Relaxed structures: MoN

In MoN, one Mo atom in 16 (site 1 of 2) was replaced by K or Ce. All runs used one cell of 32 atoms, in which the atoms and the lattice relaxed.

K substituting for Mo (site 1 of 2) in MoN (P63/mmc), 1 in 16, relaxed in r2SCAN:
{"group": "P-3m1", "cell": {"a": 5.741, "c": 11.445}, "sites": [["K", "1a", 0, 0, 0], ["Mo", "1b", 0, 0, 0.5], ["Mo", "2c", 0, 0, 0.2521], ["Mo", "3e", 0, 0.5, 0], ["Mo", "3f", 0, 0.5, 0.5], ["Mo", "6i", 0.004, 0.502, 0.2528], ["N", "2d", "1/3", "2/3", 0.6299], ["N", "2d", "1/3", "2/3", 0.8708], ["N", "6i", 0.1667, 0.3334, 0.372], ["N", "6i", 0.1748, 0.3495, 0.1401]]}

K substituting for Mo (site 1 of 2) in MoN (P63/mmc), 1 in 16, relaxed in PBEsol:
{"group": "P-3m1", "cell": {"a": 5.708, "c": 11.35}, "sites": [["K", "1a", 0, 0, 0], ["Mo", "1b", 0, 0, 0.5], ["Mo", "2c", 0, 0, 0.2515], ["Mo", "3e", 0, 0.5, 0], ["Mo", "3f", 0, 0.5, 0.5], ["Mo", "6i", 0.0037, 0.5018, 0.2527], ["N", "2d", "1/3", "2/3", 0.6291], ["N", "2d", "1/3", "2/3", 0.8718], ["N", "6i", 0.1666, 0.3331, 0.3724], ["N", "6i", 0.1751, 0.3502, 0.1386]]}

K substituting for Mo (site 1 of 2) in MoN (P63/mmc), 1 in 16, relaxed in r2SCAN+SOC:
{"group": "P-3m1", "cell": {"a": 5.741, "c": 11.446}, "sites": [["K", "1a", 0, 0, 0], ["Mo", "1b", 0, 0, 0.5], ["Mo", "2c", 0, 0, 0.2521], ["Mo", "3e", 0, 0.5, 0], ["Mo", "3f", 0, 0.5, 0.5], ["Mo", "6i", 0.004, 0.502, 0.2529], ["N", "2d", "1/3", "2/3", 0.6299], ["N", "2d", "1/3", "2/3", 0.8708], ["N", "6i", 0.1667, 0.3334, 0.372], ["N", "6i", 0.1748, 0.3495, 0.1401]]}

K substituting for Mo (site 1 of 2) in MoN (P63/mmc), 1 in 16, relaxed in HSE06:
{"group": "P-3m1", "cell": {"a": 5.699, "c": 11.361}, "sites": [["K", "1a", 0, 0, 0], ["Mo", "1b", 0, 0, 0.5], ["Mo", "2c", 0, 0, 0.2521], ["Mo", "3e", 0, 0.5, 0], ["Mo", "3f", 0, 0.5, 0.5], ["Mo", "6i", 0.0041, 0.502, 0.2527], ["N", "2d", "1/3", "2/3", 0.6306], ["N", "2d", "1/3", "2/3", 0.8702], ["N", "6i", 0.1668, 0.3335, 0.3712], ["N", "6i", 0.1746, 0.3493, 0.1403]]}

Ce substituting for Mo (site 1 of 2) in MoN (P63/mmc), 1 in 16, relaxed in r2SCAN:
{"group": "P-3m1", "cell": {"a": 5.745, "c": 11.529}, "sites": [["Ce", "1a", 0, 0, 0], ["Mo", "1b", 0, 0, 0.5], ["Mo", "2c", 0, 0, 0.256], ["Mo", "3e", 0, 0.5, 0], ["Mo", "3f", 0, 0.5, 0.5], ["Mo", "6i", 0.0014, 0.5007, 0.2543], ["N", "2d", "1/3", "2/3", 0.6288], ["N", "2d", "1/3", "2/3", 0.8675], ["N", "6i", 0.167, 0.334, 0.3731], ["N", "6i", 0.1727, 0.3453, 0.1408]]}

Ce substituting for Mo (site 1 of 2) in MoN (P63/mmc), 1 in 16, relaxed in PBEsol:
{"group": "P-3m1", "cell": {"a": 5.715, "c": 11.424}, "sites": [["Ce", "1a", 0, 0, 0], ["Mo", "1b", 0, 0, 0.5], ["Mo", "2c", 0, 0, 0.2555], ["Mo", "3e", 0, 0.5, 0], ["Mo", "3f", 0, 0.5, 0.5], ["Mo", "6i", 0.0012, 0.5006, 0.254], ["N", "2d", "1/3", "2/3", 0.6281], ["N", "2d", "1/3", "2/3", 0.8692], ["N", "6i", 0.1669, 0.3339, 0.3736], ["N", "6i", 0.1732, 0.3465, 0.1393]]}

Ce substituting for Mo (site 1 of 2) in MoN (P63/mmc), 1 in 16, relaxed in r2SCAN+SOC:
{"group": "P-3m1", "cell": {"a": 5.744, "c": 11.53}, "sites": [["Ce", "1a", 0, 0, 0], ["Mo", "1b", 0, 0, 0.5], ["Mo", "2c", 0, 0, 0.256], ["Mo", "3e", 0, 0.5, 0], ["Mo", "3f", 0, 0.5, 0.5], ["Mo", "6i", 0.0014, 0.5007, 0.2543], ["N", "2d", "1/3", "2/3", 0.6288], ["N", "2d", "1/3", "2/3", 0.8675], ["N", "6i", 0.167, 0.3341, 0.3731], ["N", "6i", 0.1726, 0.3453, 0.1408]]}

Ce substituting for Mo (site 1 of 2) in MoN (P63/mmc), 1 in 16, relaxed in HSE06:
{"group": "P-3m1", "cell": {"a": 5.698, "c": 11.452}, "sites": [["Ce", "1a", 0, 0, 0], ["Mo", "1b", 0, 0, 0.5], ["Mo", "2c", 0, 0, 0.256], ["Mo", "3e", 0, 0.5, 0], ["Mo", "3f", 0, 0.5, 0.5], ["Mo", "6i", 0.0013, 0.5006, 0.2542], ["N", "2d", "1/3", "2/3", 0.6291], ["N", "2d", "1/3", "2/3", 0.8661], ["N", "6i", 0.1672, 0.3343, 0.3725], ["N", "6i", 0.1721, 0.3441, 0.1408]]}

Ce substituting for Mo (site 1 of 2) in MoN (P63/mmc), 1 in 16, relaxed in HSEsol:
{"group": "P-3m1", "cell": {"a": 5.668, "c": 11.387}, "sites": [["Ce", "1a", 0, 0, 0], ["Mo", "1b", 0, 0, 0.5], ["Mo", "2c", 0, 0, 0.2558], ["Mo", "3e", 0, 0.5, 0], ["Mo", "3f", 0, 0.5, 0.5], ["Mo", "6i", 0.0012, 0.5006, 0.2541], ["N", "2d", "1/3", "2/3", 0.6289], ["N", "2d", "1/3", "2/3", 0.8665], ["N", "6i", 0.1671, 0.3343, 0.3727], ["N", "6i", 0.1723, 0.3446, 0.1403]]}
